Relaxed structures: Sn2PbSi

A uniaxial stress strained Sn2PbSi along [010]. Positive strain is tensile. Indices refer to the conventional cell of the ordered crystal (Pmm2). On the tetragonal axes of the simpler crystal in which Pb and Sn aren't told apart, [010] is of the type <100>. The atoms and the rest of the lattice relaxed, so that the only stress is the imposed one.

Sn2PbSi (Pmm2), +0.75% uniaxial strain along [010], relaxed in PBEsol (VASP):
{"group": "Pmm2", "cell": {"a": 4.447, "b": 4.544, "c": 6.387}, "sites": [["Pb", "1d", 0.5, 0.5, 0.4765], ["Si", "1c", 0.5, 0, 0.2449], ["Sn", "1a", 0, 0, 0.0193], ["Sn", "1b", 0, 0.5, 0.7593]]}

Sn2PbSi (Pmm2), +1.5% uniaxial strain along [010], relaxed in PBEsol (VASP):
{"group": "Pmm2", "cell": {"a": 4.44, "b": 4.578, "c": 6.368}, "sites": [["Pb", "1d", 0.5, 0.5, 0.4755], ["Si", "1c", 0.5, 0, 0.2456], ["Sn", "1a", 0, 0, 0.0185], ["Sn", "1b", 0, 0.5, 0.7604]]}

Sn2PbSi (Pmm2), +2.25% uniaxial strain along [010], relaxed in PBEsol (VASP):
{"group": "Pmm2", "cell": {"a": 4.433, "b": 4.612, "c": 6.35}, "sites": [["Pb", "1d", 0.5, 0.5, 0.4744], ["Si", "1c", 0.5, 0, 0.2464], ["Sn", "1a", 0, 0, 0.0178], ["Sn", "1b", 0, 0.5, 0.7614]]}

Sn2PbSi (Pmm2), +2.25% uniaxial strain along [010], other dimensions held, relaxed in PBEsol (VASP):
{"group": "Pmm2", "cell": {"a": 4.452, "b": 4.612, "c": 6.407}, "sites": [["Pb", "1d", 0.5, 0.5, 0.4752], ["Si", "1c", 0.5, 0, 0.2458], ["Sn", "1a", 0, 0, 0.0181], ["Sn", "1b", 0, 0.5, 0.7609]]}
